La3Bi2S (Immm)

This crystal was built from La3Bi2Te (Immm) by replacing Te by S.

The geometry is from r2SCAN (500 eV cutoff) under symmetry constraints. Values from the hybrid HSE06, PBEsol and the machine-learned potential PET-OMAD-S follow a separate relaxation.

Computing times, on virtual CPUs of a shared Intel Xeon server
Method | k-points | One run
r2SCAN | 8×8×8 | 10 min on 4 CPUs
PBEsol | 8×8×8 | 6.4 min on 2 CPUs
r2SCAN+SOC | 8×8×8 | 3.2 min on 4 CPUs
HSE06 | 7×7×7 | 2.1 min on 8 CPUs
PET-OMAD-S | n/a | under 1 s on 1 CPU
One run is the wall time to compute the 6-atom cell from scratch, at fixed geometry with those k-points, plus any analysis of its bands, orbitals and charges, which differs between methods.

The formation energy's elemental references include the S8 molecule. HSE06 tends to make a metal's bands too wide and its moments too large, so a GGA is often nearer to measurement. The density of states is a broadened average over interpolated bands, and can be 20% or more from the value at the Fermi level itself.

data_La3Bi2S
_symmetry_space_group_name_H-M 'Immm'
_symmetry_Int_Tables_number 71
_cell_length_a 4.519
_cell_length_b 6.47
_cell_length_c 13.592
_cell_angle_alpha 90
_cell_angle_beta 90
_cell_angle_gamma 90
loop_
_atom_site_label
_atom_site_fract_x
_atom_site_fract_y
_atom_site_fract_z
S1 0 0.5 0
La1 0 0 0
La2 0 0 0.3473
Bi1 0.5 0 0.1718

Formation energy (eV/atom): r2SCAN gives −1.623, HSE06 gives −1.592, PBEsol gives −1.384, PET-OMAD-S gives −1.273
Volume per atom (Å³): r2SCAN gives 33.11, HSE06 gives 32.68, PBEsol gives 31.63, PET-OMAD-S gives 31.75
Bulk modulus (GPa): PBEsol gives 61, PET-OMAD-S gives 55
Density of states at E_F (states/eV per atom): r2SCAN gives 0.38, HSE06 gives 0.30, PBEsol gives 0.40
Shear modulus (GPa): PBEsol gives 32, PET-OMAD-S gives 23
Debye temperature from elasticity (K): PBEsol gives 215, PET-OMAD-S gives 183
Highest phonon at Γ (cm⁻¹): r2SCAN gives 197, PBEsol gives 205, PET-OMAD-S gives 223

It has no band gap in r2SCAN. It has none in HSE06 either.

At 0 K, r2SCAN finds no imaginary vibration at the zone centre.